Relaxed structures: K6ZnSe4

In K6ZnSe4, a fraction x of the K atoms was replaced by Cs. Every composition used one cell of 22 atoms with 12 of these sites, and the atoms and the lattice relaxed.

K6ZnSe4 (P63mc), relaxed in PBE (VASP):
{"group": "P6_3mc", "cell": {"a": 10.283, "c": 8.016}, "sites": [["K", "6c", 0.0548, 0.5274, 0.3663], ["K", "6c", 0.1476, 0.2952, 0.044], ["Se", "2b", "1/3", "2/3", 0.0718], ["Se", "6c", 0.1964, 0.3929, 0.6518], ["Zn", "2b", "1/3", "2/3", 0.7516]]}
